Relaxed structures: YPd2Sb

One point defect at a time was put into YPd2Sb: Sb vacancy; B interstitial. The perfect cell has 32 atoms. Its lattice was held, and the atoms relaxed.

YPd2Sb (P63/mmc), relaxed in r2SCAN+SOC:
{"group": "P6_3/mmc", "cell": {"a": 4.53, "c": 9.092}, "sites": [["Pd", "4f", "1/3", "2/3", 0.5889], ["Sb", "2a", 0, 0, 0], ["Y", "2c", "1/3", "2/3", 0.25]]}

A neutral Sb vacancy in YPd2Sb (P63/mmc), 32-atom cell, relaxed in r2SCAN:
{"group": "P-3m1", "cell": {"a": 9.059, "c": 9.096}, "sites": [["Pd", "2d", "1/3", "2/3", 0.5838], ["Pd", "2d", "1/3", "2/3", 0.9009], ["Pd", "6i", 0.165, 0.3299, 0.0813], ["Pd", "6i", 0.1673, 0.3346, 0.4084], ["Sb", "1b", 0, 0, 0.5], ["Sb", "3e", 0, 0.5, 0], ["Sb", "3f", 0, 0.5, 0.5], ["Y", "2d", "1/3", "2/3", 0.2409], ["Y", "6i", 0.1642, 0.3284, 0.7525]]}

A neutral Sb vacancy in YPd2Sb (P63/mmc), 32-atom cell, relaxed in PBEsol:
{"group": "P-3m1", "cell": {"a": 9.011, "c": 8.939}, "sites": [["Pd", "2d", "1/3", "2/3", 0.0966], ["Pd", "2d", "1/3", "2/3", 0.4152], ["Pd", "6i", 0.1654, 0.3309, 0.9183], ["Pd", "6i", 0.1675, 0.3349, 0.591], ["Sb", "1b", 0, 0, 0.5], ["Sb", "3e", 0, 0.5, 0], ["Sb", "3f", 0, 0.5, 0.5], ["Y", "2d", "1/3", "2/3", 0.7572], ["Y", "6i", 0.1635, 0.3269, 0.2476]]}

A neutral Sb vacancy in YPd2Sb (P63/mmc), 32-atom cell, relaxed in r2SCAN+SOC:
{"group": "P-3m1", "cell": {"a": 9.059, "c": 9.092}, "sites": [["Pd", "2d", "1/3", "2/3", 0.0986], ["Pd", "2d", "1/3", "2/3", 0.4161], ["Pd", "6i", 0.1651, 0.3302, 0.9185], ["Pd", "6i", 0.1674, 0.3347, 0.5914], ["Sb", "1b", 0, 0, 0.5], ["Sb", "3e", 0, 0.5, 0], ["Sb", "3f", 0, 0.5, 0.5], ["Y", "2d", "1/3", "2/3", 0.7588], ["Y", "6i", 0.1641, 0.3281, 0.2473]]}

A neutral B interstitial in YPd2Sb (P63/mmc), 32-atom cell, relaxed in r2SCAN:
{"group": "P3m1", "cell": {"a": 9.059, "c": 9.096}, "sites": [["B", "1a", 0, 0, 0.1791], ["Pd", "1b", "1/3", "2/3", 0.567], ["Pd", "1b", "1/3", "2/3", 0.903], ["Pd", "1c", "2/3", "1/3", 0.0689], ["Pd", "1c", "2/3", "1/3", 0.4211], ["Pd", "3d", 0.1325, 0.265, 0.1015], ["Pd", "3d", 0.1665, 0.3329, 0.4069], ["Pd", "3d", 0.327, 0.1635, 0.5836], ["Pd", "3d", 0.3398, 0.1699, 0.9085], ["Sb", "1a", 0, 0, 0.4837], ["Sb", "1a", 0, 0, 0.8993], ["Sb", "3d", 0.0078, 0.5039, 0.0043], ["Sb", "3d", 0.5003, 0.0006, 0.4989], ["Y", "1b", "1/3", "2/3", 0.2342], ["Y", "1c", "2/3", "1/3", 0.7485], ["Y", "3d", 0.1765, 0.3531, 0.7425], ["Y", "3d", 0.3547, 0.1774, 0.2523]]}

A neutral B interstitial in YPd2Sb (P63/mmc), 32-atom cell, relaxed in PBEsol:
{"group": "P3m1", "cell": {"a": 9.011, "c": 8.939}, "sites": [["B", "1a", 0, 0, 0.8178], ["Pd", "1b", "1/3", "2/3", 0.098], ["Pd", "1b", "1/3", "2/3", 0.4287], ["Pd", "1c", "2/3", "1/3", 0.58], ["Pd", "1c", "2/3", "1/3", 0.9275], ["Pd", "3d", 0.1344, 0.2689, 0.9016], ["Pd", "3d", 0.1674, 0.3347, 0.5934], ["Pd", "3d", 0.3277, 0.1639, 0.4161], ["Pd", "3d", 0.3405, 0.1702, 0.0913], ["Sb", "1a", 0, 0, 0.1004], ["Sb", "1a", 0, 0, 0.5186], ["Sb", "3d", 0.0078, 0.5039, 0.9941], ["Sb", "3d", 0.5001, 0.0002, 0.5023], ["Y", "1b", "1/3", "2/3", 0.7655], ["Y", "1c", "2/3", "1/3", 0.2514], ["Y", "3d", 0.1756, 0.3513, 0.2567], ["Y", "3d", 0.353, 0.1765, 0.7485]]}

A neutral B interstitial in YPd2Sb (P63/mmc), 32-atom cell, relaxed in r2SCAN+SOC:
{"group": "P3m1", "cell": {"a": 9.059, "c": 9.092}, "sites": [["B", "1a", 0, 0, 0.1779], ["Pd", "1b", "1/3", "2/3", 0.0694], ["Pd", "1b", "1/3", "2/3", 0.4213], ["Pd", "1c", "2/3", "1/3", 0.5667], ["Pd", "1c", "2/3", "1/3", 0.9027], ["Pd", "3d", 0.1634, 0.3268, 0.584], ["Pd", "3d", 0.1697, 0.3395, 0.9086], ["Pd", "3d", 0.2642, 0.1321, 0.1014], ["Pd", "3d", 0.3321, 0.1661, 0.4067], ["Sb", "1a", 0, 0, 0.4841], ["Sb", "1a", 0, 0, 0.8978], ["Sb", "3d", 0.0005, 0.5002, 0.4988], ["Sb", "3d", 0.5039, 0.0078, 0.0042], ["Y", "1b", "1/3", "2/3", 0.749], ["Y", "1c", "2/3", "1/3", 0.234], ["Y", "3d", 0.1776, 0.3551, 0.2526], ["Y", "3d", 0.3536, 0.1768, 0.7428]]}
